Relaxed structures: HfNbCN

Biaxial strain was applied to HfNbCN in the (001) plane. Positive strain is tensile. Indices refer to the conventional cell of the ordered crystal (P4/mmm). The atoms and the rest of the lattice relaxed, so that the only stress is the imposed one.

HfNbCN (P4/mmm), +0.5% biaxial strain in the (001) plane, relaxed in PBEsol (VASP):
{"group": "P4/mmm", "cell": {"a": 3.167, "c": 4.502}, "sites": [["C", "1b", 0, 0, 0.5], ["Hf", "1a", 0, 0, 0], ["N", "1c", 0.5, 0.5, 0], ["Nb", "1d", 0.5, 0.5, 0.5]]}

HfNbCN (P4/mmm), +1% biaxial strain in the (001) plane, relaxed in PBEsol (VASP):
{"group": "P4/mmm", "cell": {"a": 3.183, "c": 4.493}, "sites": [["C", "1b", 0, 0, 0.5], ["Hf", "1a", 0, 0, 0], ["N", "1c", 0.5, 0.5, 0], ["Nb", "1d", 0.5, 0.5, 0.5]]}

HfNbCN (P4/mmm), +1.5% biaxial strain in the (001) plane, relaxed in PBEsol (VASP):
{"group": "P4/mmm", "cell": {"a": 3.199, "c": 4.483}, "sites": [["C", "1b", 0, 0, 0.5], ["Hf", "1a", 0, 0, 0], ["N", "1c", 0.5, 0.5, 0], ["Nb", "1d", 0.5, 0.5, 0.5]]}

HfNbCN (P4/mmm), +1.5% biaxial strain in the (001) plane, other dimensions held, relaxed in PBEsol (VASP):
{"group": "P4/mmm", "cell": {"a": 3.199, "c": 4.512}, "sites": [["C", "1b", 0, 0, 0.5], ["Hf", "1a", 0, 0, 0], ["N", "1c", 0.5, 0.5, 0], ["Nb", "1d", 0.5, 0.5, 0.5]]}
